Relaxed structures: Mg2SnGeO6

One point defect at a time was put into Mg2SnGeO6: Sn-on-Mg antisite (site 2 of 2); Ge vacancy. The perfect cell has 40 atoms. Its lattice was held, and the atoms relaxed.

A neutral Sn-on-Mg antisite (site 2 of 2) in Mg2SnGeO6 (R3), 40-atom cell, relaxed in PBEsol (VASP):
{"group": "R3", "cell": {"a": 10.264, "c": 13.852}, "sites": [["Ge", "3a", 0, 0, 0.8485], ["Ge", "9b", 0.002, 0.4987, 0.8485], ["Mg", "3a", 0, 0, 0.6423], ["Mg", "9b", 0, 0.4995, 0.3588], ["Mg", "9b", 0.0069, 0.5027, 0.6408], ["O", "9b", 0.0012, 0.8198, 0.5777], ["O", "9b", 0.0033, 0.3175, 0.5836], ["O", "9b", 0.0059, 0.1461, 0.7558], ["O", "9b", 0.0102, 0.8414, 0.2418], ["O", "9b", 0.0182, 0.1853, 0.0871], ["O", "9b", 0.0227, 0.6876, 0.0843], ["O", "9b", 0.1449, 0.4559, 0.087], ["O", "9b", 0.1675, 0.1481, 0.916], ["Sn", "3a", 0, 0, 0.1468], ["Sn", "3a", 0, 0, 0.3692], ["Sn", "9b", 0.1677, 0.8286, 0.483]]}

A neutral Ge vacancy in Mg2SnGeO6 (R3), 40-atom cell, spin-polarized, relaxed in PBEsol (VASP):
{"group": "R3", "cell": {"a": 10.264, "c": 13.852}, "sites": [["Ge", "9b", 0.1652, 0.8315, 0.1819], ["Mg", "3a", 0, 0, 0.3602], ["Mg", "3a", 0, 0, 0.6525], ["Mg", "9b", 0.167, 0.8265, 0.6924], ["Mg", "9b", 0.1685, 0.3404, 0.9766], ["O", "9b", 0, 0.6441, 0.756], ["O", "9b", 0.0001, 0.3197, 0.5788], ["O", "9b", 0.003, 0.8161, 0.5812], ["O", "9b", 0.0187, 0.8547, 0.249], ["O", "9b", 0.0233, 0.1892, 0.0867], ["O", "9b", 0.1555, 0.686, 0.5863], ["O", "9b", 0.1585, 0.0002, 0.738], ["O", "9b", 0.1696, 0.4806, 0.09], ["Sn", "3a", 0, 0, 0.1489], ["Sn", "9b", 0.1682, 0.3416, 0.4796]]}
